Relaxed structures: LaC2

In LaC2, every C atom was replaced by B or I. Each began in the structure of LaC2, and the atoms and the lattice relaxed within its symmetry.

LaB2 (I4/mmm), unstable to distortion according to a learned potential, relaxed in PBE:
{"group": "I4/mmm", "cell": {"a": 4.04, "c": 6.978}, "sites": [["B", "4e", 0, 0, 0.3895], ["La", "2a", 0, 0, 0]]}

LaB2 (I4/mmm), held on the lattice of LaC2, relaxed in PBE:
{"group": "I4/mmm", "cell": {"a": 3.951, "c": 6.575}, "sites": [["B", "4e", 0, 0, 0.3837], ["La", "2a", 0, 0, 0]]}
